Relaxed structures: InGa2N3

Biaxial strain was applied to InGa2N3 in the (0001) plane. Positive strain is tensile. Indices refer to the conventional cell of the ordered crystal (P3m1). The atoms and the rest of the lattice relaxed, so that the only stress is the imposed one.

InGa2N3 (P3m1), relaxed in r2SCAN (VASP):
{"group": "P3m1", "cell": {"a": 3.299, "c": 8.15}, "sites": [["Ga", "1a", 0, 0, 0.9924], ["Ga", "1c", "2/3", "1/3", 0.6773], ["In", "1b", "1/3", "2/3", 0.3348], ["N", "1a", 0, 0, 0.2281], ["N", "1b", "1/3", "2/3", 0.6013], ["N", "1c", "2/3", "1/3", 0.9162]]}

InGa2N3 (P3m1), relaxed in PBEsol+D3(BJ) (SIESTA):
{"group": "P3m1", "cell": {"a": 3.288, "c": 8.134}, "sites": [["Ga", "1a", 0, 0, 0.9914], ["Ga", "1c", "2/3", "1/3", 0.6773], ["In", "1b", "1/3", "2/3", 0.3358], ["N", "1a", 0, 0, 0.2273], ["N", "1b", "1/3", "2/3", 0.602], ["N", "1c", "2/3", "1/3", 0.9162]]}

InGa2N3 (P3m1), -1.2% biaxial strain in the (0001) plane, relaxed in r2SCAN (VASP):
{"group": "P3m1", "cell": {"a": 3.259, "c": 8.198}, "sites": [["Ga", "1a", 0, 0, 0.9928], ["Ga", "1c", "2/3", "1/3", 0.6782], ["In", "1b", "1/3", "2/3", 0.3363], ["N", "1a", 0, 0, 0.2267], ["N", "1b", "1/3", "2/3", 0.6007], ["N", "1c", "2/3", "1/3", 0.9153]]}

InGa2N3 (P3m1), -1.2% biaxial strain in the (0001) plane, relaxed in PBEsol (Quantum ESPRESSO):
{"group": "P3m1", "cell": {"a": 3.249, "c": 8.176}, "sites": [["Ga", "1a", 0, 0, 0.9929], ["Ga", "1c", "2/3", "1/3", 0.6776], ["In", "1b", "1/3", "2/3", 0.3366], ["N", "1a", 0, 0, 0.2272], ["N", "1b", "1/3", "2/3", 0.6003], ["N", "1c", "2/3", "1/3", 0.9153]]}

InGa2N3 (P3m1), -1.2% biaxial strain in the (0001) plane, relaxed in PBEsol+D3(BJ) (SIESTA):
{"group": "P3m1", "cell": {"a": 3.249, "c": 8.185}, "sites": [["Ga", "1a", 0, 0, 0.992], ["Ga", "1c", "2/3", "1/3", 0.6782], ["In", "1b", "1/3", "2/3", 0.3373], ["N", "1a", 0, 0, 0.226], ["N", "1b", "1/3", "2/3", 0.6013], ["N", "1c", "2/3", "1/3", 0.9152]]}

InGa2N3 (P3m1), +1.2% biaxial strain in the (0001) plane, relaxed in r2SCAN (VASP):
{"group": "P3m1", "cell": {"a": 3.338, "c": 8.101}, "sites": [["Ga", "1a", 0, 0, 0.9919], ["Ga", "1c", "2/3", "1/3", 0.6766], ["In", "1b", "1/3", "2/3", 0.3333], ["N", "1a", 0, 0, 0.2294], ["N", "1b", "1/3", "2/3", 0.6018], ["N", "1c", "2/3", "1/3", 0.9171]]}

InGa2N3 (P3m1), +1.2% biaxial strain in the (0001) plane, relaxed in PBEsol (Quantum ESPRESSO):
{"group": "P3m1", "cell": {"a": 3.328, "c": 8.075}, "sites": [["Ga", "1a", 0, 0, 0.9919], ["Ga", "1c", "2/3", "1/3", 0.676], ["In", "1b", "1/3", "2/3", 0.3335], ["N", "1a", 0, 0, 0.23], ["N", "1b", "1/3", "2/3", 0.6015], ["N", "1c", "2/3", "1/3", 0.9172]]}

InGa2N3 (P3m1), +1.2% biaxial strain in the (0001) plane, relaxed in PBEsol+D3(BJ) (SIESTA):
{"group": "P3m1", "cell": {"a": 3.328, "c": 8.084}, "sites": [["Ga", "1a", 0, 0, 0.9908], ["Ga", "1c", "2/3", "1/3", 0.6765], ["In", "1b", "1/3", "2/3", 0.3342], ["N", "1a", 0, 0, 0.2287], ["N", "1b", "1/3", "2/3", 0.6027], ["N", "1c", "2/3", "1/3", 0.9172]]}

InGa2N3 (P3m1), +2.4% biaxial strain in the (0001) plane, relaxed in r2SCAN (VASP):
{"group": "P3m1", "cell": {"a": 3.378, "c": 8.053}, "sites": [["Ga", "1a", 0, 0, 0.9914], ["Ga", "1c", "2/3", "1/3", 0.6758], ["In", "1b", "1/3", "2/3", 0.3318], ["N", "1a", 0, 0, 0.2307], ["N", "1b", "1/3", "2/3", 0.6023], ["N", "1c", "2/3", "1/3", 0.9179]]}

InGa2N3 (P3m1), +2.4% biaxial strain in the (0001) plane, relaxed in PBEsol (Quantum ESPRESSO):
{"group": "P3m1", "cell": {"a": 3.368, "c": 8.027}, "sites": [["Ga", "1a", 0, 0, 0.9915], ["Ga", "1c", "2/3", "1/3", 0.6753], ["In", "1b", "1/3", "2/3", 0.332], ["N", "1a", 0, 0, 0.2313], ["N", "1b", "1/3", "2/3", 0.6019], ["N", "1c", "2/3", "1/3", 0.918]]}

InGa2N3 (P3m1), +2.4% biaxial strain in the (0001) plane, relaxed in PBEsol+D3(BJ) (SIESTA):
{"group": "P3m1", "cell": {"a": 3.367, "c": 8.033}, "sites": [["Ga", "1a", 0, 0, 0.9903], ["Ga", "1c", "2/3", "1/3", 0.6756], ["In", "1b", "1/3", "2/3", 0.3326], ["N", "1a", 0, 0, 0.2302], ["N", "1b", "1/3", "2/3", 0.6032], ["N", "1c", "2/3", "1/3", 0.9181]]}

InGa2N3 (P3m1), +2.4% biaxial strain in the (0001) plane, other dimensions held, relaxed in r2SCAN (VASP):
{"group": "P3m1", "cell": {"a": 3.378, "c": 8.15}, "sites": [["Ga", "1a", 0, 0, 0.9922], ["Ga", "1c", "2/3", "1/3", 0.6766], ["In", "1b", "1/3", "2/3", 0.3324], ["N", "1a", 0, 0, 0.23], ["N", "1b", "1/3", "2/3", 0.6016], ["N", "1c", "2/3", "1/3", 0.9172]]}

InGa2N3 (P3m1), +2.4% biaxial strain in the (0001) plane, other dimensions held, relaxed in PBEsol (Quantum ESPRESSO):
{"group": "P3m1", "cell": {"a": 3.368, "c": 8.125}, "sites": [["Ga", "1a", 0, 0, 0.9922], ["Ga", "1c", "2/3", "1/3", 0.6759], ["In", "1b", "1/3", "2/3", 0.3327], ["N", "1a", 0, 0, 0.2306], ["N", "1b", "1/3", "2/3", 0.6013], ["N", "1c", "2/3", "1/3", 0.9173]]}

InGa2N3 (P3m1), +2.4% biaxial strain in the (0001) plane, other dimensions held, relaxed in PBEsol+D3(BJ) (SIESTA):
{"group": "P3m1", "cell": {"a": 3.367, "c": 8.134}, "sites": [["Ga", "1a", 0, 0, 0.991], ["Ga", "1c", "2/3", "1/3", 0.6765], ["In", "1b", "1/3", "2/3", 0.3333], ["N", "1a", 0, 0, 0.2293], ["N", "1b", "1/3", "2/3", 0.6025], ["N", "1c", "2/3", "1/3", 0.9174]]}
